Relaxed structures: Cd2SeTe

In Cd2SeTe, every Cd atom was replaced by Zn, Hg or Pb. Each began in the structure of Cd2SeTe, and the atoms and the lattice relaxed within its symmetry.

Cd2SeTe (R3m), relaxed in r2SCAN (our DFT code):
{"group": "R3m", "cell": {"a": 4.489, "c": 43.948}, "sites": [["Cd", "3a", 0, 0, 0.2498], ["Cd", "3a", 0, 0, 0.5052], ["Cd", "3a", 0, 0, 0.7502], ["Cd", "3a", 0, 0, 0.9949], ["Se", "3a", 0, 0, 0.3104], ["Se", "3a", 0, 0, 0.5655], ["Te", "3a", 0, 0, 0.0595], ["Te", "3a", 0, 0, 0.8145]]}

Cd2SeTe (R3m), relaxed in LDA (VASP):
{"group": "R3m", "cell": {"a": 4.403, "c": 43.102}, "sites": [["Cd", "3a", 0, 0, 0.005], ["Cd", "3a", 0, 0, 0.2497], ["Cd", "3a", 0, 0, 0.4949], ["Cd", "3a", 0, 0, 0.7502], ["Se", "3a", 0, 0, 0.4345], ["Se", "3a", 0, 0, 0.6895], ["Te", "3a", 0, 0, 0.1856], ["Te", "3a", 0, 0, 0.9405]]}

Cd2SeTe (R3m), relaxed in SG4 (VASP):
{"group": "R3m", "cell": {"a": 4.451, "c": 43.588}, "sites": [["Cd", "3a", 0, 0, 0.2498], ["Cd", "3a", 0, 0, 0.5051], ["Cd", "3a", 0, 0, 0.7503], ["Cd", "3a", 0, 0, 0.995], ["Se", "3a", 0, 0, 0.3105], ["Se", "3a", 0, 0, 0.5655], ["Te", "3a", 0, 0, 0.0595], ["Te", "3a", 0, 0, 0.8144]]}

Cd2SeTe (R3m), relaxed in r2SCAN+rVV10 (our DFT code):
{"group": "R3m", "cell": {"a": 4.463, "c": 43.692}, "sites": [["Cd", "3a", 0, 0, 0.2498], ["Cd", "3a", 0, 0, 0.5053], ["Cd", "3a", 0, 0, 0.7502], ["Cd", "3a", 0, 0, 0.9948], ["Se", "3a", 0, 0, 0.3104], ["Se", "3a", 0, 0, 0.5657], ["Te", "3a", 0, 0, 0.0594], ["Te", "3a", 0, 0, 0.8145]]}

Cd2SeTe (R3m), relaxed in HSE06 (our DFT code):
{"group": "R3m", "cell": {"a": 4.493, "c": 44.034}, "sites": [["Cd", "3a", 0, 0, 0.0049], ["Cd", "3a", 0, 0, 0.2498], ["Cd", "3a", 0, 0, 0.495], ["Cd", "3a", 0, 0, 0.7501], ["Se", "3a", 0, 0, 0.4346], ["Se", "3a", 0, 0, 0.6896], ["Te", "3a", 0, 0, 0.1856], ["Te", "3a", 0, 0, 0.9404]]}

Cd2SeTe (R3m), relaxed in HISS (our DFT code):
{"group": "R3m", "cell": {"a": 4.467, "c": 43.784}, "sites": [["Cd", "3a", 0, 0, 0.005], ["Cd", "3a", 0, 0, 0.2498], ["Cd", "3a", 0, 0, 0.4949], ["Cd", "3a", 0, 0, 0.7501], ["Se", "3a", 0, 0, 0.4346], ["Se", "3a", 0, 0, 0.6896], ["Te", "3a", 0, 0, 0.1856], ["Te", "3a", 0, 0, 0.9404]]}

Zn2SeTe (R3m), relaxed in SG4 (VASP):
{"group": "R3m", "cell": {"a": 4.142, "c": 40.516}, "sites": [["Se", "3a", 0, 0, 0.3103], ["Se", "3a", 0, 0, 0.5653], ["Te", "3a", 0, 0, 0.0597], ["Te", "3a", 0, 0, 0.8146], ["Zn", "3a", 0, 0, 0.2498], ["Zn", "3a", 0, 0, 0.5052], ["Zn", "3a", 0, 0, 0.7503], ["Zn", "3a", 0, 0, 0.9949]]}

Zn2SeTe (R3m), relaxed in r2SCAN+rVV10 (our DFT code):
{"group": "R3m", "cell": {"a": 4.15, "c": 40.59}, "sites": [["Se", "3a", 0, 0, 0.4347], ["Se", "3a", 0, 0, 0.6898], ["Te", "3a", 0, 0, 0.1853], ["Te", "3a", 0, 0, 0.9403], ["Zn", "3a", 0, 0, 0.0051], ["Zn", "3a", 0, 0, 0.2497], ["Zn", "3a", 0, 0, 0.4948], ["Zn", "3a", 0, 0, 0.7502]]}

Zn2SeTe (R3m), relaxed in HSE06 (our DFT code):
{"group": "R3m", "cell": {"a": 4.193, "c": 41.041}, "sites": [["Se", "3a", 0, 0, 0.4348], ["Se", "3a", 0, 0, 0.6898], ["Te", "3a", 0, 0, 0.1854], ["Te", "3a", 0, 0, 0.9402], ["Zn", "3a", 0, 0, 0.005], ["Zn", "3a", 0, 0, 0.2498], ["Zn", "3a", 0, 0, 0.4949], ["Zn", "3a", 0, 0, 0.7501]]}

Zn2SeTe (R3m), relaxed in HISS (our DFT code):
{"group": "R3m", "cell": {"a": 4.166, "c": 40.787}, "sites": [["Se", "3a", 0, 0, 0.4348], ["Se", "3a", 0, 0, 0.6898], ["Te", "3a", 0, 0, 0.1854], ["Te", "3a", 0, 0, 0.9402], ["Zn", "3a", 0, 0, 0.005], ["Zn", "3a", 0, 0, 0.2498], ["Zn", "3a", 0, 0, 0.4949], ["Zn", "3a", 0, 0, 0.7501]]}

Zn2SeTe (R3m), relaxed in LDA (CP2K):
{"group": "R3m", "cell": {"a": 4.113, "c": 40.216}, "sites": [["Se", "3a", 0, 0, 0.4347], ["Se", "3a", 0, 0, 0.6898], ["Te", "3a", 0, 0, 0.1853], ["Te", "3a", 0, 0, 0.9403], ["Zn", "3a", 0, 0, 0.0052], ["Zn", "3a", 0, 0, 0.2497], ["Zn", "3a", 0, 0, 0.4948], ["Zn", "3a", 0, 0, 0.7502]]}

Hg2SeTe (R3m), relaxed in SG4 (VASP):
{"group": "R3m", "cell": {"a": 4.478, "c": 43.857}, "sites": [["Hg", "3a", 0, 0, 0.0045], ["Hg", "3a", 0, 0, 0.2495], ["Hg", "3a", 0, 0, 0.4954], ["Hg", "3a", 0, 0, 0.7503], ["Se", "3a", 0, 0, 0.435], ["Se", "3a", 0, 0, 0.6894], ["Te", "3a", 0, 0, 0.1858], ["Te", "3a", 0, 0, 0.9401]]}

Hg2SeTe (R3m), relaxed in r2SCAN+rVV10 (our DFT code):
{"group": "R3m", "cell": {"a": 4.483, "c": 43.858}, "sites": [["Hg", "3a", 0, 0, 0.0047], ["Hg", "3a", 0, 0, 0.2495], ["Hg", "3a", 0, 0, 0.4952], ["Hg", "3a", 0, 0, 0.7504], ["Se", "3a", 0, 0, 0.4347], ["Se", "3a", 0, 0, 0.6895], ["Te", "3a", 0, 0, 0.1857], ["Te", "3a", 0, 0, 0.9403]]}

Hg2SeTe (R3m), relaxed in HISS (our DFT code):
{"group": "R3m", "cell": {"a": 4.474, "c": 43.834}, "sites": [["Hg", "3a", 0, 0, 0.2497], ["Hg", "3a", 0, 0, 0.5045], ["Hg", "3a", 0, 0, 0.7504], ["Hg", "3a", 0, 0, 0.9956], ["Se", "3a", 0, 0, 0.3105], ["Se", "3a", 0, 0, 0.565], ["Te", "3a", 0, 0, 0.0599], ["Te", "3a", 0, 0, 0.8142]]}

Hg2SeTe (R3m), relaxed in LDA (CP2K):
{"group": "R3m", "cell": {"a": 4.442, "c": 43.514}, "sites": [["Hg", "3a", 0, 0, 0.2496], ["Hg", "3a", 0, 0, 0.5051], ["Hg", "3a", 0, 0, 0.7505], ["Hg", "3a", 0, 0, 0.9951], ["Se", "3a", 0, 0, 0.3105], ["Se", "3a", 0, 0, 0.5653], ["Te", "3a", 0, 0, 0.0596], ["Te", "3a", 0, 0, 0.8143]]}

Pb2SeTe (R3m), unstable to distortion according to a learned potential, relaxed in r2SCAN (our DFT code):
{"group": "R3m", "cell": {"a": 4.308, "c": 62.511}, "sites": [["Pb", "3a", 0, 0, 0.2524], ["Pb", "3a", 0, 0, 0.5058], ["Pb", "3a", 0, 0, 0.7517], ["Pb", "3a", 0, 0, 0.9983], ["Se", "3a", 0, 0, 0.3089], ["Se", "3a", 0, 0, 0.563], ["Te", "3a", 0, 0, 0.0578], ["Te", "3a", 0, 0, 0.8119]]}

Pb2SeTe (R3m), unstable to distortion according to a learned potential, relaxed in PBEsol (our DFT code):
{"group": "R3m", "cell": {"a": 4.31, "c": 59.49}, "sites": [["Pb", "3a", 0, 0, 0.2529], ["Pb", "3a", 0, 0, 0.5065], ["Pb", "3a", 0, 0, 0.7523], ["Pb", "3a", 0, 0, 0.9987], ["Se", "3a", 0, 0, 0.3084], ["Se", "3a", 0, 0, 0.5625], ["Te", "3a", 0, 0, 0.0573], ["Te", "3a", 0, 0, 0.8114]]}

Pb2SeTe (R3m), unstable to distortion according to a learned potential, relaxed in LDA (VASP):
{"group": "R3m", "cell": {"a": 4.252, "c": 58.794}, "sites": [["Pb", "3a", 0, 0, 0.0011], ["Pb", "3a", 0, 0, 0.2474], ["Pb", "3a", 0, 0, 0.4932], ["Pb", "3a", 0, 0, 0.7469], ["Se", "3a", 0, 0, 0.4377], ["Se", "3a", 0, 0, 0.6919], ["Te", "3a", 0, 0, 0.1888], ["Te", "3a", 0, 0, 0.9429]]}

Pb2SeTe (R3m), unstable to distortion according to a learned potential, relaxed in SG4 (VASP):
{"group": "R3m", "cell": {"a": 4.276, "c": 60.268}, "sites": [["Pb", "3a", 0, 0, 0.0011], ["Pb", "3a", 0, 0, 0.2477], ["Pb", "3a", 0, 0, 0.4936], ["Pb", "3a", 0, 0, 0.7471], ["Se", "3a", 0, 0, 0.4375], ["Se", "3a", 0, 0, 0.6916], ["Te", "3a", 0, 0, 0.1887], ["Te", "3a", 0, 0, 0.9427]]}

Pb2SeTe (R3m), unstable to distortion according to a learned potential, relaxed in r2SCAN+rVV10 (our DFT code):
{"group": "R3m", "cell": {"a": 4.259, "c": 61.546}, "sites": [["Pb", "3a", 0, 0, 0.2527], ["Pb", "3a", 0, 0, 0.5062], ["Pb", "3a", 0, 0, 0.7522], ["Pb", "3a", 0, 0, 0.9987], ["Se", "3a", 0, 0, 0.3085], ["Se", "3a", 0, 0, 0.5625], ["Te", "3a", 0, 0, 0.0575], ["Te", "3a", 0, 0, 0.8115]]}

Pb2SeTe (R3m), unstable to distortion according to a learned potential, relaxed in HSE06 (our DFT code):
{"group": "R3m", "cell": {"a": 4.322, "c": 62.676}, "sites": [["Pb", "3a", 0, 0, 0.0018], ["Pb", "3a", 0, 0, 0.2485], ["Pb", "3a", 0, 0, 0.4945], ["Pb", "3a", 0, 0, 0.7478], ["Se", "3a", 0, 0, 0.4368], ["Se", "3a", 0, 0, 0.6908], ["Te", "3a", 0, 0, 0.188], ["Te", "3a", 0, 0, 0.942]]}

Pb2SeTe (R3m), unstable to distortion according to a learned potential, relaxed in HISS (our DFT code):
{"group": "R3m", "cell": {"a": 4.269, "c": 63.43}, "sites": [["Pb", "3a", 0, 0, 0.2521], ["Pb", "3a", 0, 0, 0.5053], ["Pb", "3a", 0, 0, 0.7514], ["Pb", "3a", 0, 0, 0.9982], ["Se", "3a", 0, 0, 0.3093], ["Se", "3a", 0, 0, 0.5632], ["Te", "3a", 0, 0, 0.0583], ["Te", "3a", 0, 0, 0.8121]]}

Hg2SeTe (R3m), held on the lattice of Cd2SeTe, relaxed in r2SCAN (our DFT code):
{"group": "R3m", "cell": {"a": 4.489, "c": 43.951}, "sites": [["Hg", "3a", 0, 0, 0.0046], ["Hg", "3a", 0, 0, 0.2495], ["Hg", "3a", 0, 0, 0.4952], ["Hg", "3a", 0, 0, 0.7504], ["Se", "3a", 0, 0, 0.4348], ["Se", "3a", 0, 0, 0.6895], ["Te", "3a", 0, 0, 0.1857], ["Te", "3a", 0, 0, 0.9402]]}

Hg2SeTe (R3m), held on the lattice of Cd2SeTe, relaxed in PBEsol (our DFT code):
{"group": "R3m", "cell": {"a": 4.446, "c": 43.531}, "sites": [["Hg", "3a", 0, 0, 0.2496], ["Hg", "3a", 0, 0, 0.5048], ["Hg", "3a", 0, 0, 0.7505], ["Hg", "3a", 0, 0, 0.9953], ["Se", "3a", 0, 0, 0.3106], ["Se", "3a", 0, 0, 0.5652], ["Te", "3a", 0, 0, 0.0598], ["Te", "3a", 0, 0, 0.8142]]}

Hg2SeTe (R3m), held on the lattice of Cd2SeTe, relaxed in SG4 (VASP):
{"group": "R3m", "cell": {"a": 4.451, "c": 43.589}, "sites": [["Hg", "3a", 0, 0, 0.0046], ["Hg", "3a", 0, 0, 0.2495], ["Hg", "3a", 0, 0, 0.4953], ["Hg", "3a", 0, 0, 0.7504], ["Se", "3a", 0, 0, 0.4348], ["Se", "3a", 0, 0, 0.6894], ["Te", "3a", 0, 0, 0.1858], ["Te", "3a", 0, 0, 0.9402]]}

Hg2SeTe (R3m), held on the lattice of Cd2SeTe, relaxed in r2SCAN+rVV10 (our DFT code):
{"group": "R3m", "cell": {"a": 4.463, "c": 43.694}, "sites": [["Hg", "3a", 0, 0, 0.0048], ["Hg", "3a", 0, 0, 0.2495], ["Hg", "3a", 0, 0, 0.4951], ["Hg", "3a", 0, 0, 0.7505], ["Se", "3a", 0, 0, 0.4347], ["Se", "3a", 0, 0, 0.6895], ["Te", "3a", 0, 0, 0.1857], ["Te", "3a", 0, 0, 0.9403]]}

Hg2SeTe (R3m), held on the lattice of Cd2SeTe, relaxed in HSE06 (our DFT code):
{"group": "R3m", "cell": {"a": 4.493, "c": 44.034}, "sites": [["Hg", "3a", 0, 0, 0.0044], ["Hg", "3a", 0, 0, 0.2496], ["Hg", "3a", 0, 0, 0.4954], ["Hg", "3a", 0, 0, 0.7503], ["Se", "3a", 0, 0, 0.435], ["Se", "3a", 0, 0, 0.6894], ["Te", "3a", 0, 0, 0.1858], ["Te", "3a", 0, 0, 0.9401]]}

Hg2SeTe (R3m), held on the lattice of Cd2SeTe, relaxed in HISS (our DFT code):
{"group": "R3m", "cell": {"a": 4.467, "c": 43.785}, "sites": [["Hg", "3a", 0, 0, 0.2497], ["Hg", "3a", 0, 0, 0.5046], ["Hg", "3a", 0, 0, 0.7504], ["Hg", "3a", 0, 0, 0.9956], ["Se", "3a", 0, 0, 0.3105], ["Se", "3a", 0, 0, 0.565], ["Te", "3a", 0, 0, 0.0599], ["Te", "3a", 0, 0, 0.8142]]}

Hg2SeTe (R3m), held on the lattice of Cd2SeTe, relaxed in LDA (CP2K):
{"group": "R3m", "cell": {"a": 4.419, "c": 43.247}, "sites": [["Hg", "3a", 0, 0, 0.005], ["Hg", "3a", 0, 0, 0.2495], ["Hg", "3a", 0, 0, 0.4949], ["Hg", "3a", 0, 0, 0.7505], ["Se", "3a", 0, 0, 0.4345], ["Se", "3a", 0, 0, 0.6895], ["Te", "3a", 0, 0, 0.1856], ["Te", "3a", 0, 0, 0.9405]]}
